Relaxed structures: VCo2NiSi2

A uniaxial stress strained VCo2NiSi2 along [001]. Positive strain is tensile. Indices refer to the conventional cell of the ordered crystal (P21/m). The atoms and the rest of the lattice relaxed, so that the only stress is the imposed one.

VCo2NiSi2 (P21/m), -1% uniaxial strain along [001], relaxed in PBEsol (VASP):
{"group": "P2_1/m", "cell": {"a": 5.562, "b": 3.551, "c": 6.804, "beta": 90.29}, "sites": [["Co", "2e", 0.1434, 0.75, 0.4397], ["Co", "2e", 0.3393, 0.25, 0.9371], ["Ni", "2e", 0.4656, 0.25, 0.3128], ["Si", "2e", 0.2641, 0.25, 0.6137], ["Si", "2e", 0.273, 0.75, 0.1312], ["V", "2e", 0.035, 0.75, 0.8148]]}

VCo2NiSi2 (P21/m), -0.5% uniaxial strain along [001], relaxed in PBEsol (VASP):
{"group": "P2_1/m", "cell": {"a": 5.546, "b": 3.547, "c": 6.838, "beta": 90.24}, "sites": [["Co", "2e", 0.1441, 0.75, 0.4396], ["Co", "2e", 0.3387, 0.25, 0.9366], ["Ni", "2e", 0.465, 0.25, 0.3121], ["Si", "2e", 0.2649, 0.25, 0.6134], ["Si", "2e", 0.2725, 0.75, 0.1313], ["V", "2e", 0.0362, 0.75, 0.8147]]}

VCo2NiSi2 (P21/m), +0.5% uniaxial strain along [001], relaxed in PBEsol (VASP):
{"group": "P2_1/m", "cell": {"a": 5.516, "b": 3.539, "c": 6.907, "beta": 90.16}, "sites": [["Co", "2e", 0.1452, 0.75, 0.4394], ["Co", "2e", 0.3375, 0.25, 0.9356], ["Ni", "2e", 0.4639, 0.25, 0.3107], ["Si", "2e", 0.2665, 0.25, 0.613], ["Si", "2e", 0.2715, 0.75, 0.1315], ["V", "2e", 0.0384, 0.75, 0.8146]]}

VCo2NiSi2 (P21/m), +1% uniaxial strain along [001], relaxed in PBEsol (VASP):
{"group": "P2_1/m", "cell": {"a": 5.5, "b": 3.537, "c": 6.941, "beta": 90.13}, "sites": [["Co", "2e", 0.1459, 0.75, 0.4392], ["Co", "2e", 0.3369, 0.25, 0.9352], ["Ni", "2e", 0.4635, 0.25, 0.31], ["Si", "2e", 0.2674, 0.25, 0.6126], ["Si", "2e", 0.2709, 0.75, 0.1315], ["V", "2e", 0.0395, 0.75, 0.8144]]}

VCo2NiSi2 (P21/m), +1% uniaxial strain along [001], other dimensions held, relaxed in PBEsol (VASP):
{"group": "P2_1/m", "cell": {"a": 5.53, "b": 3.544, "c": 6.941, "beta": 90.2}, "sites": [["Co", "2e", 0.1453, 0.75, 0.4392], ["Co", "2e", 0.3375, 0.25, 0.9355], ["Ni", "2e", 0.4637, 0.25, 0.311], ["Si", "2e", 0.2661, 0.25, 0.6131], ["Si", "2e", 0.2717, 0.75, 0.1317], ["V", "2e", 0.0388, 0.75, 0.8149]]}
